Relaxed structures: Cs2HgF4

In Cs2HgF4 at 2 GPa, every Hg atom was replaced by Mg, Mn, Cu or Zn. Each began in the structure of Cs2HgF4, and the atoms and the lattice relaxed at 2 GPa within its symmetry.

Cs2HgF4 (I4/mmm), at 2 GPa, relaxed in PBEsol (VASP):
{"group": "I4/mmm", "cell": {"a": 4.558, "c": 14.155}, "sites": [["Cs", "4e", 0, 0, 0.3564], ["F", "4c", 0, 0.5, 0], ["F", "4e", 0, 0, 0.159], ["Hg", "2a", 0, 0, 0]]}

Cs2MgF4 (I4/mmm), at 2 GPa, relaxed in PBEsol (VASP):
{"group": "I4/mmm", "cell": {"a": 4.111, "c": 14.29}, "sites": [["Cs", "4e", 0, 0, 0.348], ["F", "4c", 0, 0.5, 0], ["F", "4e", 0, 0, 0.1378], ["Mg", "2a", 0, 0, 0]]}

Cs2MnF4 (I4/mmm), at 2 GPa, spin-polarized, relaxed in PBEsol (VASP):
{"group": "I4/mmm", "cell": {"a": 4.259, "c": 14.242}, "sites": [["Cs", "4e", 0, 0, 0.3509], ["F", "4c", 0, 0.5, 0], ["F", "4e", 0, 0, 0.1458], ["Mn", "2a", 0, 0, 0]]}

Cs2CuF4 (I4/mmm), at 2 GPa, spin-polarized, relaxed in PBEsol (VASP):
{"group": "I4/mmm", "cell": {"a": 4.194, "c": 13.927}, "sites": [["Cs", "4e", 0, 0, 0.3519], ["Cu", "2a", 0, 0, 0], ["F", "4c", 0, 0.5, 0], ["F", "4e", 0, 0, 0.1387]]}

Cs2ZnF4 (I4/mmm), at 2 GPa, relaxed in PBEsol (VASP):
{"group": "I4/mmm", "cell": {"a": 4.196, "c": 14.104}, "sites": [["Cs", "4e", 0, 0, 0.3508], ["F", "4c", 0, 0.5, 0], ["F", "4e", 0, 0, 0.1408], ["Zn", "2a", 0, 0, 0]]}
